Relaxed structures: AlSb

Sheets with different numbers of (0001) layers were taken from layered AlSb, stacked as in the bulk. Each sheet stands free in vacuum, and its atoms and in-plane lattice relaxed.

AlSb (R-3m), relaxed in PBE+D3(BJ) (VASP):
{"group": "R-3m", "cell": {"a": 3.334, "c": 28.009}, "sites": [["Al", "6c", 0, 0, 0.1322], ["Sb", "6c", 0, 0, 0.3896]]}

A sheet of AlSb (R-3m), 1 layer, relaxed in PBE+D3(BJ) (VASP):
4
Lattice="3.4285 0 0 -1.7142 2.9692 0 0 0 19.2698" pbc="T T F"
Sb 0 1.979 6.672
Al 0 0 8.68
Al 1.714 0.99 10.59
Sb 0 1.979 12.597

A sheet of AlSb (R-3m), 2 layers, relaxed in PBE+D3(BJ) (VASP):
8
Lattice="3.3439 0 0 -1.6719 2.8959 0 0 0 28.7945" pbc="T T F"
Sb 0 1.931 6.699
Al 0 0 8.82
Al 1.672 0.965 10.743
Sb 0 1.931 12.852
Sb 0 0 15.942
Al 1.672 0.965 18.051
Al 0 1.931 19.975
Sb 0 0 22.096

A sheet of AlSb (R-3m), 3 layers, relaxed in PBE+D3(BJ) (VASP):
12
Lattice="3.3498 0 0 -1.6749 2.901 0 0 0 38.3192" pbc="T T F"
Sb 0 1.934 6.819
Al 0 0 8.928
Al 1.675 0.967 10.846
Sb 0 1.934 12.949
Sb 0 0 16.083
Al 1.675 0.967 18.195
Al 0 1.934 20.124
Sb 0 0 22.236
Sb 1.675 0.967 25.37
Al 0 1.934 27.473
Al 0 0 29.391
Sb 1.675 0.967 31.5
